Relaxed structures: Cd4Se3Te

In Cd4Se3Te, every Cd atom was replaced by Zn or Hg. Each began in the structure of Cd4Se3Te, and the atoms and the lattice relaxed within its symmetry.

Cd4Se3Te (P3m1), relaxed in PBEsol+D3(BJ) (GPAW):
{"group": "P3m1", "cell": {"a": 4.315, "c": 14.116}, "sites": [["Cd", "1b", "1/3", "2/3", 0.5037], ["Cd", "1b", "1/3", "2/3", 0.9888], ["Cd", "1c", "2/3", "1/3", 0.2626], ["Cd", "1c", "2/3", "1/3", 0.746], ["Se", "1b", "1/3", "2/3", 0.6886], ["Se", "1c", "2/3", "1/3", 0.4465], ["Se", "1c", "2/3", "1/3", 0.9309], ["Te", "1b", "1/3", "2/3", 0.1848]]}

Cd4Se3Te (P3m1), relaxed in r2SCAN+D3(BJ)-ATM (our DFT code):
{"group": "P3m1", "cell": {"a": 4.395, "c": 14.349}, "sites": [["Cd", "1b", "1/3", "2/3", 0.5038], ["Cd", "1b", "1/3", "2/3", 0.9882], ["Cd", "1c", "2/3", "1/3", 0.2628], ["Cd", "1c", "2/3", "1/3", 0.7457], ["Se", "1b", "1/3", "2/3", 0.6887], ["Se", "1c", "2/3", "1/3", 0.4468], ["Se", "1c", "2/3", "1/3", 0.9306], ["Te", "1b", "1/3", "2/3", 0.1851]]}

Zn4Se3Te (P3m1), relaxed in PBEsol+D3(BJ) (GPAW):
{"group": "P3m1", "cell": {"a": 4.008, "c": 13.183}, "sites": [["Se", "1b", "1/3", "2/3", 0.6879], ["Se", "1c", "2/3", "1/3", 0.4457], ["Se", "1c", "2/3", "1/3", 0.9303], ["Te", "1b", "1/3", "2/3", 0.1853], ["Zn", "1b", "1/3", "2/3", 0.504], ["Zn", "1b", "1/3", "2/3", 0.9889], ["Zn", "1c", "2/3", "1/3", 0.2632], ["Zn", "1c", "2/3", "1/3", 0.7464]]}

Zn4Se3Te (P3m1), relaxed in r2SCAN+D3(BJ)-ATM (our DFT code):
{"group": "P3m1", "cell": {"a": 4.065, "c": 13.356}, "sites": [["Se", "1b", "1/3", "2/3", 0.6878], ["Se", "1c", "2/3", "1/3", 0.4457], ["Se", "1c", "2/3", "1/3", 0.9301], ["Te", "1b", "1/3", "2/3", 0.1857], ["Zn", "1b", "1/3", "2/3", 0.5041], ["Zn", "1b", "1/3", "2/3", 0.9887], ["Zn", "1c", "2/3", "1/3", 0.2632], ["Zn", "1c", "2/3", "1/3", 0.7464]]}

Zn4Se3Te (P3m1), relaxed in LDA (CP2K):
{"group": "P3m1", "cell": {"a": 4.023, "c": 13.228}, "sites": [["Se", "1b", "1/3", "2/3", 0.6879], ["Se", "1c", "2/3", "1/3", 0.4458], ["Se", "1c", "2/3", "1/3", 0.9301], ["Te", "1b", "1/3", "2/3", 0.1856], ["Zn", "1b", "1/3", "2/3", 0.5041], ["Zn", "1b", "1/3", "2/3", 0.9885], ["Zn", "1c", "2/3", "1/3", 0.2633], ["Zn", "1c", "2/3", "1/3", 0.7464]]}

Hg4Se3Te (P3m1), relaxed in PBEsol+D3(BJ) (GPAW):
{"group": "P3m1", "cell": {"a": 4.361, "c": 14.291}, "sites": [["Hg", "1b", "1/3", "2/3", 0.5032], ["Hg", "1b", "1/3", "2/3", 0.9902], ["Hg", "1c", "2/3", "1/3", 0.2619], ["Hg", "1c", "2/3", "1/3", 0.746], ["Se", "1b", "1/3", "2/3", 0.6883], ["Se", "1c", "2/3", "1/3", 0.4454], ["Se", "1c", "2/3", "1/3", 0.9313], ["Te", "1b", "1/3", "2/3", 0.1853]]}

Hg4Se3Te (P3m1), relaxed in r2SCAN+D3(BJ)-ATM (our DFT code):
{"group": "P3m1", "cell": {"a": 4.42, "c": 14.486}, "sites": [["Hg", "1b", "1/3", "2/3", 0.5035], ["Hg", "1b", "1/3", "2/3", 0.9899], ["Hg", "1c", "2/3", "1/3", 0.2623], ["Hg", "1c", "2/3", "1/3", 0.7459], ["Se", "1b", "1/3", "2/3", 0.6882], ["Se", "1c", "2/3", "1/3", 0.4455], ["Se", "1c", "2/3", "1/3", 0.9309], ["Te", "1b", "1/3", "2/3", 0.1854]]}

Hg4Se3Te (P3m1), relaxed in LDA (CP2K):
{"group": "P3m1", "cell": {"a": 4.367, "c": 14.318}, "sites": [["Hg", "1b", "1/3", "2/3", 0.5036], ["Hg", "1b", "1/3", "2/3", 0.9893], ["Hg", "1c", "2/3", "1/3", 0.263], ["Hg", "1c", "2/3", "1/3", 0.7459], ["Se", "1b", "1/3", "2/3", 0.6882], ["Se", "1c", "2/3", "1/3", 0.4459], ["Se", "1c", "2/3", "1/3", 0.9308], ["Te", "1b", "1/3", "2/3", 0.1852]]}

Hg4Se3Te (P3m1), held on the lattice of Cd4Se3Te, relaxed in PBEsol+D3(BJ) (GPAW):
{"group": "P3m1", "cell": {"a": 4.315, "c": 14.116}, "sites": [["Hg", "1b", "1/3", "2/3", 0.5031], ["Hg", "1b", "1/3", "2/3", 0.9899], ["Hg", "1c", "2/3", "1/3", 0.2623], ["Hg", "1c", "2/3", "1/3", 0.7457], ["Se", "1b", "1/3", "2/3", 0.6885], ["Se", "1c", "2/3", "1/3", 0.446], ["Se", "1c", "2/3", "1/3", 0.9313], ["Te", "1b", "1/3", "2/3", 0.1849]]}

Hg4Se3Te (P3m1), held on the lattice of Cd4Se3Te, relaxed in r2SCAN+D3(BJ)-ATM (our DFT code):
{"group": "P3m1", "cell": {"a": 4.395, "c": 14.349}, "sites": [["Hg", "1b", "1/3", "2/3", 0.5033], ["Hg", "1b", "1/3", "2/3", 0.9895], ["Hg", "1c", "2/3", "1/3", 0.2623], ["Hg", "1c", "2/3", "1/3", 0.7456], ["Se", "1b", "1/3", "2/3", 0.6886], ["Se", "1c", "2/3", "1/3", 0.446], ["Se", "1c", "2/3", "1/3", 0.9311], ["Te", "1b", "1/3", "2/3", 0.1853]]}

Hg4Se3Te (P3m1), held on the lattice of Cd4Se3Te, relaxed in LDA (CP2K):
{"group": "P3m1", "cell": {"a": 4.34, "c": 14.235}, "sites": [["Hg", "1b", "1/3", "2/3", 0.5037], ["Hg", "1b", "1/3", "2/3", 0.9892], ["Hg", "1c", "2/3", "1/3", 0.2632], ["Hg", "1c", "2/3", "1/3", 0.7458], ["Se", "1b", "1/3", "2/3", 0.6883], ["Se", "1c", "2/3", "1/3", 0.4461], ["Se", "1c", "2/3", "1/3", 0.9307], ["Te", "1b", "1/3", "2/3", 0.1849]]}
